Crystal record: SmLaMn10 (Immm)

The starting structure is that of LaCo5 (Imm2), with the La on one of its sites replaced by Sm, and Co replaced by Mn.

VASP relaxed the atoms and the lattice in PBE, with PBE PAW potentials (Mn_pv, La, Sm_3), a 520 eV cutoff, Gaussian smearing of 0.1 eV and 6×6×6 k-points along the computed cell's own vectors. The spins are collinear and spin–orbit coupling is left out, so no moment has an orbital part. An atom's moment is the part within a sphere round it, so the atoms' moments needn't add up to the cell's. In a test, such moments on V to Ni lay typically 0.2 to 0.4 μB from measured ordered moments. In a test, a search of spin orders like the one below ended with antiparallel spins for three in four known antiferromagnets, and with parallel ones for seven in eight ferromagnets.

Computing times, on virtual CPUs of a shared server
Method | k-points | Work | Runs | Total CPU time
PBE (VASP) | 6×6×6 | 1 cell of 12 atoms, relaxed | 9 | 15 h
A total includes any relaxation, mostly from another method's geometry, and further runs for band edges, spin states, other properties or references, whose cells and meshes can differ.

The 4f electrons of Sm are frozen in the core, as in Sm³⁺, so no computed moment includes theirs. By Hund's rules the free ion has 0.71 μB, from spin and orbit together, and a crystal's field can lower that. The PBE formation energy is against the pure elements, each relaxed by the same method, and has no fitted corrections. In a test on known compounds, such values lay typically 0.05 eV per atom from measured enthalpies, and over 0.18 in one case of ten.

The crystal is orthorhombic (Immm). Its 12-atom cell in extended XYZ format, in Å:
12
Lattice="-3.9713 4.6754 2.5763 3.9713 -4.6754 2.5763 3.9713 4.6754 -2.5763" pbc="T T T"
Mn 3.971 1.771 2.482
Mn 3.971 -1.771 2.482
Mn 3.971 2.969 -0.094
Mn 0 1.706 2.482
Mn 1.982 0 2.482
Mn 1.99 4.675 -0.094
Mn -1.986 2.338 3.77
Mn 1.986 -2.338 3.77
Mn 1.986 2.338 1.194
Mn 1.986 2.338 3.77
La 0 4.675 2.482
Sm 0 0 5.058

Spin moments in μB, without the 4f electrons of Sm, in the same order of atoms:
PBE: 2.44 2.44 2.42 2.42 3.02 3.02 −2.20 −2.20 −2.20 −2.20 0.05 0.02

Net spin moment of the 12-atom cell, without the 4f electrons of Sm: PBE gives 7.43 μB
Formation energy: PBE gives 0.181 eV/atom
Volume: PBE gives 15.94 Å³ per atom

In PBE the state given has antiparallel spins that don't cancel, and no gap or one of under 0.1 eV. Its spins started with sizes of 4 μB on Mn. The crystal was first relaxed from a start with parallel spins, and two other patterns of signs were then tried at that geometry. The first state is the one given. The nearest other had antiparallel spins that don't cancel, with a net moment of 3.58 μB for this cell, and lay 2 meV per atom of Mn above it. So small a difference leaves the true order open. The relaxation kept the symmetry of the atoms and their starting spins. Any distortions of under 0.02 Å were then averaged out. The crystal started in the space group Imm2 and ended in Immm.

As the formation energy is positive, the crystal is unstable against its elements in this method.